Relaxed structures: NaLiTe

In NaLiTe, every Na atom was replaced by K, Ag or Cs. Each began in the structure of NaLiTe, and the atoms and the lattice relaxed within its symmetry.

NaLiTe (Pnma), relaxed in r2SCAN (our DFT code):
{"group": "Pnma", "cell": {"a": 7.69, "b": 4.583, "c": 8.345}, "sites": [["Li", "4c", 0.1422, 0.25, 0.4292], ["Na", "4c", 0.0161, 0.25, 0.8155], ["Te", "4c", 0.2259, 0.75, 0.6084]]}

NaLiTe (Pnma), relaxed in LDA (VASP):
{"group": "Pnma", "cell": {"a": 7.512, "b": 4.491, "c": 8.146}, "sites": [["Li", "4c", 0.1428, 0.25, 0.4293], ["Na", "4c", 0.0147, 0.25, 0.815], ["Te", "4c", 0.2258, 0.75, 0.6089]]}

NaLiTe (Pnma), relaxed in r2SCAN+SOC (our DFT code):
{"group": "Pnma", "cell": {"a": 7.691, "b": 4.583, "c": 8.347}, "sites": [["Li", "4c", 0.1421, 0.25, 0.4292], ["Na", "4c", 0.0162, 0.25, 0.8156], ["Te", "4c", 0.2258, 0.75, 0.6084]]}

KLiTe (Pnma), relaxed in PBEsol (our DFT code):
{"group": "Pnma", "cell": {"a": 8.312, "b": 4.891, "c": 8.287}, "sites": [["K", "4c", 0.0049, 0.75, 0.1867], ["Li", "4c", 0.1428, 0.25, 0.4257], ["Te", "4c", 0.2029, 0.75, 0.6006]]}

KLiTe (Pnma), relaxed in LDA (VASP):
{"group": "Pnma", "cell": {"a": 8.183, "b": 4.825, "c": 8.132}, "sites": [["K", "4c", 0.0057, 0.75, 0.1874], ["Li", "4c", 0.1441, 0.25, 0.4245], ["Te", "4c", 0.2036, 0.75, 0.6003]]}

KLiTe (Pnma), relaxed in r2SCAN+SOC (our DFT code):
{"group": "Pnma", "cell": {"a": 8.402, "b": 4.94, "c": 8.429}, "sites": [["K", "4c", 0.0044, 0.75, 0.1877], ["Li", "4c", 0.1418, 0.25, 0.4267], ["Te", "4c", 0.204, 0.75, 0.5995]]}

AgLiTe (Pnma), unstable to distortion according to a learned potential, relaxed in r2SCAN (our DFT code):
{"group": "Pnma", "cell": {"a": 7.457, "b": 4.468, "c": 8.471}, "sites": [["Ag", "4c", 0.0208, 0.75, 0.1018], ["Li", "4c", 0.1414, 0.25, 0.4294], ["Te", "4c", 0.2328, 0.75, 0.6231]]}

AgLiTe (Pnma), unstable to distortion according to a learned potential, relaxed in LDA (VASP):
{"group": "Pnma", "cell": {"a": 7.05, "b": 4.191, "c": 8.297}, "sites": [["Ag", "4c", 0.0177, 0.25, 0.8842], ["Li", "4c", 0.148, 0.25, 0.4486], ["Te", "4c", 0.2284, 0.75, 0.6454]]}

AgLiTe (Pnma), unstable to distortion according to a learned potential, relaxed in r2SCAN+SOC (our DFT code):
{"group": "Pnma", "cell": {"a": 7.46, "b": 4.469, "c": 8.476}, "sites": [["Ag", "4c", 0.0213, 0.75, 0.1012], ["Li", "4c", 0.1415, 0.25, 0.4291], ["Te", "4c", 0.2327, 0.75, 0.6229]]}

CsLiTe (Pnma), relaxed in PBEsol (our DFT code):
{"group": "Pnma", "cell": {"a": 8.804, "b": 4.817, "c": 10.762}, "sites": [["Cs", "4c", 0.0013, 0.25, 0.8093], ["Li", "4c", 0.1015, 0.25, 0.4852], ["Te", "4c", 0.2014, 0.75, 0.5679]]}

CsLiTe (Pnma), relaxed in LDA (VASP):
{"group": "Pnma", "cell": {"a": 8.704, "b": 4.771, "c": 10.401}, "sites": [["Cs", "4c", 0, 0.25, 0.8095], ["Li", "4c", 0.1039, 0.25, 0.4807], ["Te", "4c", 0.2011, 0.75, 0.569]]}

CsLiTe (Pnma), relaxed in r2SCAN+SOC (our DFT code):
{"group": "Pnma", "cell": {"a": 8.943, "b": 4.874, "c": 11.08}, "sites": [["Cs", "4c", 0.0005, 0.25, 0.8089], ["Li", "4c", 0.0995, 0.25, 0.4891], ["Te", "4c", 0.2003, 0.75, 0.5646]]}

AgLiTe (Pnma), held on the lattice of NaLiTe, relaxed in r2SCAN (our DFT code):
{"group": "Pnma", "cell": {"a": 7.69, "b": 4.583, "c": 8.345}, "sites": [["Ag", "4c", 0.0467, 0.75, 0.0852], ["Li", "4c", 0.1327, 0.25, 0.4169], ["Te", "4c", 0.235, 0.75, 0.609]]}

AgLiTe (Pnma), held on the lattice of NaLiTe, relaxed in PBEsol (our DFT code):
{"group": "Pnma", "cell": {"a": 7.629, "b": 4.556, "c": 8.251}, "sites": [["Ag", "4c", 0.052, 0.75, 0.0801], ["Li", "4c", 0.1295, 0.25, 0.4191], ["Te", "4c", 0.2377, 0.75, 0.6113]]}

AgLiTe (Pnma), held on the lattice of NaLiTe, relaxed in LDA (VASP):
{"group": "Pnma", "cell": {"a": 7.513, "b": 4.491, "c": 8.148}, "sites": [["Ag", "4c", 0.0491, 0.75, 0.0813], ["Li", "4c", 0.1296, 0.25, 0.426], ["Te", "4c", 0.2372, 0.75, 0.6181]]}

AgLiTe (Pnma), held on the lattice of NaLiTe, relaxed in r2SCAN+SOC (our DFT code):
{"group": "Pnma", "cell": {"a": 7.691, "b": 4.583, "c": 8.347}, "sites": [["Ag", "4c", 0.047, 0.75, 0.0847], ["Li", "4c", 0.1327, 0.25, 0.4167], ["Te", "4c", 0.2349, 0.75, 0.6089]]}
